Relaxed structures: Na5BrI4

In Na5BrI4, every Na atom was replaced by Li, K, Rb or Ag. Each began in the structure of Na5BrI4, and the atoms and the lattice relaxed within its symmetry.

Na5BrI4 (I4/mmm), relaxed in r2SCAN (our DFT code):
{"group": "I4/mmm", "cell": {"a": 4.512, "c": 31.79}, "sites": [["Br", "2b", 0, 0, 0.5], ["I", "4e", 0, 0, 0.0979], ["I", "4e", 0, 0, 0.3017], ["Na", "2a", 0, 0, 0], ["Na", "4e", 0, 0, 0.2], ["Na", "4e", 0, 0, 0.4059]]}

Na5BrI4 (I4/mmm), relaxed in PBEsol+D3(BJ) (SIESTA):
{"group": "I4/mmm", "cell": {"a": 4.38, "c": 30.87}, "sites": [["Br", "2b", 0, 0, 0.5], ["I", "4e", 0, 0, 0.0989], ["I", "4e", 0, 0, 0.3019], ["Na", "2a", 0, 0, 0], ["Na", "4e", 0, 0, 0.2006], ["Na", "4e", 0, 0, 0.4054]]}

Li5BrI4 (I4/mmm), relaxed in PBEsol (our DFT code):
{"group": "I4/mmm", "cell": {"a": 4.122, "c": 29.048}, "sites": [["Br", "2b", 0, 0, 0.5], ["I", "4e", 0, 0, 0.0971], ["I", "4e", 0, 0, 0.3018], ["Li", "2a", 0, 0, 0], ["Li", "4e", 0, 0, 0.2009], ["Li", "4e", 0, 0, 0.4082]]}

Li5BrI4 (I4/mmm), relaxed in PBEsol+D3(BJ) (SIESTA):
{"group": "I4/mmm", "cell": {"a": 4.053, "c": 28.556}, "sites": [["Br", "2b", 0, 0, 0.5], ["I", "4e", 0, 0, 0.0979], ["I", "4e", 0, 0, 0.3018], ["Li", "2a", 0, 0, 0], ["Li", "4e", 0, 0, 0.2008], ["Li", "4e", 0, 0, 0.4069]]}

K5BrI4 (I4/mmm), relaxed in PBEsol (our DFT code):
{"group": "I4/mmm", "cell": {"a": 4.903, "c": 34.562}, "sites": [["Br", "2b", 0, 0, 0.5], ["I", "4e", 0, 0, 0.0991], ["I", "4e", 0, 0, 0.3016], ["K", "2a", 0, 0, 0], ["K", "4e", 0, 0, 0.2001], ["K", "4e", 0, 0, 0.4043]]}

K5BrI4 (I4/mmm), relaxed in PBEsol+D3(BJ) (SIESTA):
{"group": "I4/mmm", "cell": {"a": 4.785, "c": 33.746}, "sites": [["Br", "2b", 0, 0, 0.5], ["I", "4e", 0, 0, 0.0999], ["I", "4e", 0, 0, 0.3021], ["K", "2a", 0, 0, 0], ["K", "4e", 0, 0, 0.2007], ["K", "4e", 0, 0, 0.4043]]}

Rb5BrI4 (I4/mmm), relaxed in PBEsol (our DFT code):
{"group": "I4/mmm", "cell": {"a": 5.106, "c": 36.006}, "sites": [["Br", "2b", 0, 0, 0.5], ["I", "4e", 0, 0, 0.0992], ["I", "4e", 0, 0, 0.3016], ["Rb", "2a", 0, 0, 0], ["Rb", "4e", 0, 0, 0.2001], ["Rb", "4e", 0, 0, 0.404]]}

Rb5BrI4 (I4/mmm), relaxed in PBEsol+D3(BJ) (SIESTA):
{"group": "I4/mmm", "cell": {"a": 4.988, "c": 35.188}, "sites": [["Br", "2b", 0, 0, 0.5], ["I", "4e", 0, 0, 0.1], ["I", "4e", 0, 0, 0.3022], ["Rb", "2a", 0, 0, 0], ["Rb", "4e", 0, 0, 0.2008], ["Rb", "4e", 0, 0, 0.4041]]}

Ag5BrI4 (I4/mmm), relaxed in PBEsol (our DFT code):
{"group": "I4/mmm", "cell": {"a": 4.206, "c": 29.492}, "sites": [["Ag", "2a", 0, 0, 0], ["Ag", "4e", 0, 0, 0.1997], ["Ag", "4e", 0, 0, 0.4036], ["Br", "2b", 0, 0, 0.5], ["I", "4e", 0, 0, 0.0969], ["I", "4e", 0, 0, 0.3013]]}

Ag5BrI4 (I4/mmm), relaxed in PBEsol+D3(BJ) (SIESTA):
{"group": "I4/mmm", "cell": {"a": 4.162, "c": 29.259}, "sites": [["Ag", "2a", 0, 0, 0], ["Ag", "4e", 0, 0, 0.2008], ["Ag", "4e", 0, 0, 0.4043], ["Br", "2b", 0, 0, 0.5], ["I", "4e", 0, 0, 0.0979], ["I", "4e", 0, 0, 0.3018]]}

Ag5BrI4 (I4/mmm), held on the lattice of Na5BrI4, relaxed in r2SCAN (our DFT code):
{"group": "I4/mmm", "cell": {"a": 4.512, "c": 31.79}, "sites": [["Ag", "2a", 0, 0, 0], ["Ag", "4e", 0, 0, 0.2064], ["Ag", "4e", 0, 0, 0.4109], ["Br", "2b", 0, 0, 0.5], ["I", "4e", 0, 0, 0.0926], ["I", "4e", 0, 0, 0.3011]]}

Ag5BrI4 (I4/mmm), held on the lattice of Na5BrI4, relaxed in PBEsol (our DFT code):
{"group": "I4/mmm", "cell": {"a": 4.476, "c": 31.531}, "sites": [["Ag", "2a", 0, 0, 0], ["Ag", "4e", 0, 0, 0.209], ["Ag", "4e", 0, 0, 0.4129], ["Br", "2b", 0, 0, 0.5], ["I", "4e", 0, 0, 0.0903], ["I", "4e", 0, 0, 0.3006]]}

Ag5BrI4 (I4/mmm), held on the lattice of Na5BrI4, relaxed in PBEsol+D3(BJ) (SIESTA):
{"group": "I4/mmm", "cell": {"a": 4.38, "c": 30.869}, "sites": [["Ag", "2a", 0, 0, 0], ["Ag", "4e", 0, 0, 0.2005], ["Ag", "4e", 0, 0, 0.4054], ["Br", "2b", 0, 0, 0.5], ["I", "4e", 0, 0, 0.0963], ["I", "4e", 0, 0, 0.3013]]}
